Crystal record: BaPdP (P-6m2)

This crystal was derived from BaPdAs (P-6m2) by replacing As by P.

Structure relaxed by r2SCAN in our DFT code. Relaxed separately: the hybrid HSE06 (our DFT code).

Computing times, on virtual CPUs of a shared AMD EPYC server
Method | k-points | One run
r2SCAN (our DFT code) | 9×9×8 | 24 s on 1 CPU
r2SCAN+rVV10 (VASP) | 9×9×8 | not given
r2SCAN-L (VASP) | 9×9×8 | not given
HSE06 (our DFT code) | 7×7×7 | 56 s on 2 CPUs
One run is the wall time to compute the 3-atom cell from scratch, at fixed geometry with those k-points, plus any analysis of its bands, orbitals and charges, which differs between methods.

The formation energy's elemental references include orthorhombic P. The plasma energy is the unscreened one, from the bands' slopes on the Fermi surface, which was sampled on a fine grid of its own, and not on the k-mesh. It is not the plasmon's energy, which is shifted by transitions between bands. Among metals that have been measured, Drude fits to optical data mostly come within 10% of such values for simple and noble metals. They are up to about 40% lower for transition metals and their compounds, and lower still for strongly correlated ones. The mean over directions is a root mean square, and can be far from the value in any one direction: here the values in the basal plane and along c differ by a factor of up to 5.3. In so anisotropic a metal, the value for the direction that conducts least is rough, and can be off twofold or more. The resistivity is only the part that phonons cause in a perfect, ordered crystal, by the Boltzmann equation with harmonic phonons and no thermal expansion. In tests, half of 74 compounds measured 1.1 to 2 times r2SCAN's value, or 1.2 to 2.1 times PBEsol's, in part from their defects. A quarter measured more, carbides often several times as much, and a few about a third less than was computed. The mean over directions is the inverse of the mean conductivity, and is near a polycrystal's value. HSE06 tends to make a metal's bands too wide and its moments too large, so a GGA is often nearer to measurement.

Property | r2SCAN | HSE06
Formation energy (eV/atom) | −1.073 | −1.089
Volume per atom (Å³) | 24.42 | 24.27
Resistivity from phonons at 300 K (mean over directions), in μΩ cm | 29.9 | n/a
Drude plasma energy (mean over directions), in eV | 4.43 | n/a

It has no band gap in r2SCAN, and the states at the Fermi level are mainly P p and Pd d. It has none in HSE06 either.

At 0 K, r2SCAN finds no imaginary vibration in a supercell of 144 atoms.

Hexagonal, P-6m2 (No. 187), with a = 4.210 Å, c = 4.772 Å
P 1f (2/3, 1/3, 1/2)
Pd 1d (1/3, 2/3, 1/2)
Ba 1a (0, 0, 0)